Relaxed structures: Pd6AuCu2Sn3

Biaxial strain was applied to Pd6AuCu2Sn3 in the (010) plane. Positive strain is tensile. Indices refer to the conventional cell of the ordered crystal (Pmmm). On the tetragonal axes of the simpler crystal in which Cu and Au aren't told apart, (010) is of the type {100}. The atoms and the rest of the lattice relaxed, so that the only stress is the imposed one.

Pd6AuCu2Sn3 (Pmmm), relaxed in PBEsol (our DFT code):
{"group": "Pmmm", "cell": {"a": 3.854, "b": 4.016, "c": 12.048}, "sites": [["Au", "1e", 0, 0.5, 0], ["Cu", "2r", 0, 0.5, 0.3371], ["Pd", "1b", 0.5, 0, 0], ["Pd", "1h", 0.5, 0.5, 0.5], ["Pd", "2s", 0.5, 0, 0.3373], ["Pd", "2t", 0.5, 0.5, 0.1751], ["Sn", "1c", 0, 0, 0.5], ["Sn", "2q", 0, 0, 0.1741]]}

Pd6AuCu2Sn3 (Pmmm), relaxed in BEEF-vdW (VASP):
{"group": "Pmmm", "cell": {"a": 3.938, "b": 4.124, "c": 12.379}, "sites": [["Au", "1e", 0, 0.5, 0], ["Cu", "2r", 0, 0.5, 0.3372], ["Pd", "1b", 0.5, 0, 0], ["Pd", "1h", 0.5, 0.5, 0.5], ["Pd", "2s", 0.5, 0, 0.3375], ["Pd", "2t", 0.5, 0.5, 0.1756], ["Sn", "1c", 0, 0, 0.5], ["Sn", "2q", 0, 0, 0.174]]}

Pd6AuCu2Sn3 (Pmmm), relaxed in HSE06 (our DFT code):
{"group": "Pmmm", "cell": {"a": 3.856, "b": 4.052, "c": 12.202}, "sites": [["Au", "1e", 0, 0.5, 0], ["Cu", "2r", 0, 0.5, 0.3367], ["Pd", "1b", 0.5, 0, 0], ["Pd", "1h", 0.5, 0.5, 0.5], ["Pd", "2s", 0.5, 0, 0.337], ["Pd", "2t", 0.5, 0.5, 0.1743], ["Sn", "1c", 0, 0, 0.5], ["Sn", "2q", 0, 0, 0.1735]]}

Pd6AuCu2Sn3 (Pmmm), -0.75% biaxial strain in the (010) plane, relaxed in r2SCAN (our DFT code):
{"group": "Pmmm", "cell": {"a": 3.842, "b": 4.092, "c": 12.049}, "sites": [["Au", "1e", 0, 0.5, 0], ["Cu", "2r", 0, 0.5, 0.3374], ["Pd", "1b", 0.5, 0, 0], ["Pd", "1h", 0.5, 0.5, 0.5], ["Pd", "2s", 0.5, 0, 0.3375], ["Pd", "2t", 0.5, 0.5, 0.1765], ["Sn", "1c", 0, 0, 0.5], ["Sn", "2q", 0, 0, 0.1738]]}

Pd6AuCu2Sn3 (Pmmm), -0.75% biaxial strain in the (010) plane, relaxed in PBEsol (our DFT code):
{"group": "Pmmm", "cell": {"a": 3.825, "b": 4.059, "c": 11.957}, "sites": [["Au", "1e", 0, 0.5, 0], ["Cu", "2r", 0, 0.5, 0.3372], ["Pd", "1b", 0.5, 0, 0], ["Pd", "1h", 0.5, 0.5, 0.5], ["Pd", "2s", 0.5, 0, 0.3373], ["Pd", "2t", 0.5, 0.5, 0.1758], ["Sn", "1c", 0, 0, 0.5], ["Sn", "2q", 0, 0, 0.1738]]}

Pd6AuCu2Sn3 (Pmmm), -0.75% biaxial strain in the (010) plane, relaxed in BEEF-vdW (VASP):
{"group": "Pmmm", "cell": {"a": 3.909, "b": 4.168, "c": 12.285}, "sites": [["Au", "1e", 0, 0.5, 0], ["Cu", "2r", 0, 0.5, 0.3374], ["Pd", "1b", 0.5, 0, 0], ["Pd", "1h", 0.5, 0.5, 0.5], ["Pd", "2s", 0.5, 0, 0.3376], ["Pd", "2t", 0.5, 0.5, 0.1763], ["Sn", "1c", 0, 0, 0.5], ["Sn", "2q", 0, 0, 0.1736]]}

Pd6AuCu2Sn3 (Pmmm), -0.75% biaxial strain in the (010) plane, relaxed in HSE06 (our DFT code):
{"group": "Pmmm", "cell": {"a": 3.828, "b": 4.095, "c": 12.112}, "sites": [["Au", "1e", 0, 0.5, 0], ["Cu", "2r", 0, 0.5, 0.3369], ["Pd", "1b", 0.5, 0, 0], ["Pd", "1h", 0.5, 0.5, 0.5], ["Pd", "2s", 0.5, 0, 0.3371], ["Pd", "2t", 0.5, 0.5, 0.1751], ["Sn", "1c", 0, 0, 0.5], ["Sn", "2q", 0, 0, 0.1732]]}

Pd6AuCu2Sn3 (Pmmm), -1.5% biaxial strain in the (010) plane, relaxed in r2SCAN (our DFT code):
{"group": "Pmmm", "cell": {"a": 3.813, "b": 4.134, "c": 11.958}, "sites": [["Au", "1e", 0, 0.5, 0], ["Cu", "2r", 0, 0.5, 0.3376], ["Pd", "1b", 0.5, 0, 0], ["Pd", "1h", 0.5, 0.5, 0.5], ["Pd", "2s", 0.5, 0, 0.3375], ["Pd", "2t", 0.5, 0.5, 0.1771], ["Sn", "1c", 0, 0, 0.5], ["Sn", "2q", 0, 0, 0.1735]]}

Pd6AuCu2Sn3 (Pmmm), -1.5% biaxial strain in the (010) plane, relaxed in PBEsol (our DFT code):
{"group": "Pmmm", "cell": {"a": 3.796, "b": 4.101, "c": 11.867}, "sites": [["Au", "1e", 0, 0.5, 0], ["Cu", "2r", 0, 0.5, 0.3374], ["Pd", "1b", 0.5, 0, 0], ["Pd", "1h", 0.5, 0.5, 0.5], ["Pd", "2s", 0.5, 0, 0.3374], ["Pd", "2t", 0.5, 0.5, 0.1764], ["Sn", "1c", 0, 0, 0.5], ["Sn", "2q", 0, 0, 0.1734]]}

Pd6AuCu2Sn3 (Pmmm), -1.5% biaxial strain in the (010) plane, relaxed in BEEF-vdW (VASP):
{"group": "Pmmm", "cell": {"a": 3.879, "b": 4.214, "c": 12.192}, "sites": [["Au", "1e", 0, 0.5, 0], ["Cu", "2r", 0, 0.5, 0.3375], ["Pd", "1b", 0.5, 0, 0], ["Pd", "1h", 0.5, 0.5, 0.5], ["Pd", "2s", 0.5, 0, 0.3376], ["Pd", "2t", 0.5, 0.5, 0.177], ["Sn", "1c", 0, 0, 0.5], ["Sn", "2q", 0, 0, 0.1733]]}

Pd6AuCu2Sn3 (Pmmm), -1.5% biaxial strain in the (010) plane, relaxed in HSE06 (our DFT code):
{"group": "Pmmm", "cell": {"a": 3.799, "b": 4.142, "c": 12.021}, "sites": [["Au", "1e", 0, 0.5, 0], ["Cu", "2r", 0, 0.5, 0.3371], ["Pd", "1b", 0.5, 0, 0], ["Pd", "1h", 0.5, 0.5, 0.5], ["Pd", "2s", 0.5, 0, 0.3371], ["Pd", "2t", 0.5, 0.5, 0.1759], ["Sn", "1c", 0, 0, 0.5], ["Sn", "2q", 0, 0, 0.1729]]}

Pd6AuCu2Sn3 (Pmmm), -2.25% biaxial strain in the (010) plane, relaxed in r2SCAN (our DFT code):
{"group": "Pmmm", "cell": {"a": 3.784, "b": 4.176, "c": 11.867}, "sites": [["Au", "1e", 0, 0.5, 0], ["Cu", "2r", 0, 0.5, 0.3377], ["Pd", "1b", 0.5, 0, 0], ["Pd", "1h", 0.5, 0.5, 0.5], ["Pd", "2s", 0.5, 0, 0.3375], ["Pd", "2t", 0.5, 0.5, 0.1777], ["Sn", "1c", 0, 0, 0.5], ["Sn", "2q", 0, 0, 0.1731]]}

Pd6AuCu2Sn3 (Pmmm), -2.25% biaxial strain in the (010) plane, relaxed in PBEsol (our DFT code):
{"group": "Pmmm", "cell": {"a": 3.767, "b": 4.141, "c": 11.776}, "sites": [["Au", "1e", 0, 0.5, 0], ["Cu", "2r", 0, 0.5, 0.3375], ["Pd", "1b", 0.5, 0, 0], ["Pd", "1h", 0.5, 0.5, 0.5], ["Pd", "2s", 0.5, 0, 0.3374], ["Pd", "2t", 0.5, 0.5, 0.177], ["Sn", "1c", 0, 0, 0.5], ["Sn", "2q", 0, 0, 0.1731]]}

Pd6AuCu2Sn3 (Pmmm), -2.25% biaxial strain in the (010) plane, relaxed in BEEF-vdW (VASP):
{"group": "Pmmm", "cell": {"a": 3.85, "b": 4.258, "c": 12.099}, "sites": [["Au", "1e", 0, 0.5, 0], ["Cu", "2r", 0, 0.5, 0.3377], ["Pd", "1b", 0.5, 0, 0], ["Pd", "1h", 0.5, 0.5, 0.5], ["Pd", "2s", 0.5, 0, 0.3376], ["Pd", "2t", 0.5, 0.5, 0.1776], ["Sn", "1c", 0, 0, 0.5], ["Sn", "2q", 0, 0, 0.1729]]}

Pd6AuCu2Sn3 (Pmmm), -2.25% biaxial strain in the (010) plane, relaxed in HSE06 (our DFT code):
{"group": "Pmmm", "cell": {"a": 3.77, "b": 4.186, "c": 11.929}, "sites": [["Au", "1e", 0, 0.5, 0], ["Cu", "2r", 0, 0.5, 0.3373], ["Pd", "1b", 0.5, 0, 0], ["Pd", "1h", 0.5, 0.5, 0.5], ["Pd", "2s", 0.5, 0, 0.3372], ["Pd", "2t", 0.5, 0.5, 0.1766], ["Sn", "1c", 0, 0, 0.5], ["Sn", "2q", 0, 0, 0.1725]]}

Pd6AuCu2Sn3 (Pmmm), -2.25% biaxial strain in the (010) plane, other dimensions held, relaxed in r2SCAN (our DFT code):
{"group": "Pmmm", "cell": {"a": 3.784, "b": 4.048, "c": 11.867}, "sites": [["Au", "1e", 0, 0.5, 0], ["Cu", "2r", 0, 0.5, 0.3375], ["Pd", "1b", 0.5, 0, 0], ["Pd", "1h", 0.5, 0.5, 0.5], ["Pd", "2s", 0.5, 0, 0.3375], ["Pd", "2t", 0.5, 0.5, 0.1766], ["Sn", "1c", 0, 0, 0.5], ["Sn", "2q", 0, 0, 0.1738]]}

Pd6AuCu2Sn3 (Pmmm), -2.25% biaxial strain in the (010) plane, other dimensions held, relaxed in PBEsol (our DFT code):
{"group": "Pmmm", "cell": {"a": 3.767, "b": 4.016, "c": 11.776}, "sites": [["Au", "1e", 0, 0.5, 0], ["Cu", "2r", 0, 0.5, 0.3373], ["Pd", "1b", 0.5, 0, 0], ["Pd", "1h", 0.5, 0.5, 0.5], ["Pd", "2s", 0.5, 0, 0.3374], ["Pd", "2t", 0.5, 0.5, 0.176], ["Sn", "1c", 0, 0, 0.5], ["Sn", "2q", 0, 0, 0.1738]]}

Pd6AuCu2Sn3 (Pmmm), -2.25% biaxial strain in the (010) plane, other dimensions held, relaxed in BEEF-vdW (VASP):
{"group": "Pmmm", "cell": {"a": 3.85, "b": 4.123, "c": 12.099}, "sites": [["Au", "1e", 0, 0.5, 0], ["Cu", "2r", 0, 0.5, 0.3374], ["Pd", "1b", 0.5, 0, 0], ["Pd", "1h", 0.5, 0.5, 0.5], ["Pd", "2s", 0.5, 0, 0.3375], ["Pd", "2t", 0.5, 0.5, 0.1764], ["Sn", "1c", 0, 0, 0.5], ["Sn", "2q", 0, 0, 0.1736]]}

Pd6AuCu2Sn3 (Pmmm), -2.25% biaxial strain in the (010) plane, other dimensions held, relaxed in HSE06 (our DFT code):
{"group": "Pmmm", "cell": {"a": 3.77, "b": 4.051, "c": 11.929}, "sites": [["Au", "1e", 0, 0.5, 0], ["Cu", "2r", 0, 0.5, 0.337], ["Pd", "1b", 0.5, 0, 0], ["Pd", "1h", 0.5, 0.5, 0.5], ["Pd", "2s", 0.5, 0, 0.3371], ["Pd", "2t", 0.5, 0.5, 0.1754], ["Sn", "1c", 0, 0, 0.5], ["Sn", "2q", 0, 0, 0.1733]]}
